Relaxed structures: YbNi2Si2

Films of YbNi2Si2 with (100) faces were cut to different thicknesses. Each has the bulk's composition, and bare surfaces. The in-plane lattice was held at the bulk's, and all atoms relaxed.

The (100) surface of YbNi2Si2 (I4/mmm), 3.9 Å film, relaxed in r2SCAN:
10
Lattice="9.5558 0 0 0 3.9172 0 0 0 14.9431" pbc="T T F"
Si 1.247 1.959 6.308
Si 8.309 1.959 6.308
Yb 4.778 1.959 6.649
Ni 2.261 0 6.741
Ni 7.295 0 6.741
Ni 2.517 1.959 8.202
Ni 7.039 1.959 8.202
Yb 0 0 8.294
Si 3.531 0 8.635
Si 6.025 0 8.635

The (100) surface of YbNi2Si2 (I4/mmm), 3.9 Å film, relaxed in PBEsol:
10
Lattice="9.5423 0 0 0 3.8858 0 0 0 14.9431" pbc="T T F"
Si 1.239 1.943 6.302
Si 8.303 1.943 6.302
Ni 2.272 0 6.736
Ni 7.27 0 6.736
Yb 4.771 1.943 6.674
Ni 2.499 1.943 8.208
Ni 7.043 1.943 8.208
Yb 0 0 8.269
Si 3.532 0 8.641
Si 6.01 0 8.641

The (100) surface of YbNi2Si2 (I4/mmm), 5.8 Å film, relaxed in r2SCAN:
15
Lattice="9.5558 0 0 0 3.9172 0 0 0 16.8863" pbc="T T F"
Si 1.271 1.959 6.399
Yb 4.778 1.959 6.446
Si 8.285 1.959 6.399
Ni 2.279 0 6.707
Ni 7.277 0 6.707
Yb 0 0 8.443
Si 3.609 0 8.443
Si 5.947 0 8.443
Ni 2.394 1.959 8.443
Ni 7.162 1.959 8.443
Ni 2.279 0 10.179
Ni 7.277 0 10.179
Yb 4.778 1.959 10.44
Si 1.271 1.959 10.488
Si 8.285 1.959 10.488

The (100) surface of YbNi2Si2 (I4/mmm), 5.8 Å film, relaxed in PBEsol:
15
Lattice="9.5423 0 0 0 3.8858 0 0 0 16.8863" pbc="T T F"
Si 1.251 1.943 6.415
Si 8.291 1.943 6.415
Yb 4.771 1.943 6.468
Ni 2.286 0 6.699
Ni 7.256 0 6.699
Yb 0 0 8.443
Si 3.606 0 8.443
Si 5.937 0 8.443
Ni 2.387 1.943 8.443
Ni 7.156 1.943 8.443
Ni 2.286 0 10.187
Ni 7.256 0 10.187
Yb 4.771 1.943 10.419
Si 1.251 1.943 10.471
Si 8.291 1.943 10.471

The (100) surface of YbNi2Si2 (I4/mmm), 7.8 Å film, relaxed in r2SCAN:
20
Lattice="9.5558 0 0 0 3.9172 0 0 0 18.8294" pbc="T T F"
Si 1.303 1.959 6.364
Si 8.253 1.959 6.364
Yb 4.778 1.959 6.49
Ni 2.313 0 6.696
Ni 7.242 0 6.696
Yb 0 0 8.311
Ni 2.401 1.959 8.417
Ni 7.154 1.959 8.417
Si 3.589 0 8.502
Si 5.967 0 8.502
Si 1.189 1.959 10.328
Si 8.367 1.959 10.328
Ni 2.376 0 10.413
Ni 7.179 0 10.413
Yb 4.778 1.959 10.518
Ni 2.465 1.959 12.134
Ni 7.091 1.959 12.134
Yb 0 0 12.339
Si 3.475 0 12.466
Si 6.08 0 12.466

The (100) surface of YbNi2Si2 (I4/mmm), 7.8 Å film, relaxed in PBEsol:
20
Lattice="9.5423 0 0 0 3.8858 0 0 0 18.8294" pbc="T T F"
Si 1.28 1.943 6.383
Si 8.262 1.943 6.383
Yb 4.771 1.943 6.526
Ni 2.317 0 6.702
Ni 7.226 0 6.702
Yb 0 0 8.321
Ni 2.397 1.943 8.419
Ni 7.145 1.943 8.419
Si 3.587 0 8.512
Si 5.955 0 8.512
Si 1.184 1.943 10.318
Si 8.358 1.943 10.318
Ni 2.374 0 10.411
Ni 7.168 0 10.411
Yb 4.771 1.943 10.508
Ni 2.455 1.943 12.128
Ni 7.088 1.943 12.128
Yb 0 0 12.304
Si 3.491 0 12.446
Si 6.052 0 12.446
